CaAu4Sn (F-43m)

The starting structure is a calculated one from the Alexandria database (agm001172076).

How was it computed?
The geometry is from r2SCAN (VASP, 520 eV cutoff) under symmetry constraints. Single-point runs followed with RPA@r2SCAN (VASP). Values from PBEsol (VASP) and the machine-learned potential PET-OMat-S follow a separate relaxation.

Computing times, on virtual CPUs of a shared AMD EPYC server
Method | k-points | One run
r2SCAN (VASP) | 9×9×9 | not given
r2SCAN (GPAW) | 9×9×9 | 88 s on 4 CPUs
PBEsol (VASP) | 9×9×9 | not given
MS0 (VASP) | 9×9×9 | not given
revTPSS (VASP) | 9×9×9 | not given
HSE06 (VASP) | 8×8×8 | not given
RPA@r2SCAN (VASP) | n/a | not given
PET-OMat-S | n/a | under 1 s on 1 CPU
One run is the wall time to compute the 6-atom cell from scratch, at fixed geometry with those k-points, plus any analysis of its bands, orbitals and charges, which differs between methods. HSE06 (VASP) takes its exact exchange from every second k-point along each axis. The RPA's time for a cell covers about twenty starts of its program, on the primitive cell and several k-meshes, which count as one run.

A machine-learned potential finds that this structure, once disturbed, distorts and gains at least 11 meV per atom. The RPA's numerical error is about 5 meV per atom in a crystal with a clear gap and 15 in one without, or at times three times that, so it doesn't resolve smaller differences. The density of states is a broadened average over interpolated bands, and can be 20% or more from the value at the Fermi level itself.

Where are the atoms?
The crystal is cubic (F-43m). Its primitive cell in fractional coordinates:
a, b, c = 5.598, 5.598, 5.598 Å; α, β, γ = 60°, 60°, 60°
Ca 0 0 0
Sn 0.75 0.75 0.75
Au 0.3749 0.8752 0.3749
Au 0.3749 0.3749 0.8752
Au 0.3749 0.3749 0.3749
Au 0.8752 0.3749 0.3749

What does the calculation predict?
Property | Method and value
Formation energy (eV/atom) | r2SCAN gives −0.405, PBEsol gives −0.424, RPA@r2SCAN gives −0.394, PET-OMat-S gives −0.435
Volume per atom (Å³) | r2SCAN gives 20.68, PBEsol gives 20.09, PET-OMat-S gives 21.34
Bulk modulus (GPa) | PET-OMat-S gives 82
Density of states at E_F (states/eV per atom) | r2SCAN gives 0.21, PBEsol gives 0.25

It has no band gap in r2SCAN. It has none in HSE06 either.

What is known of its stability?
At 0 K, PET-OMat-S finds it unstable, with imaginary vibration at the zone centre (down to 28i cm⁻¹).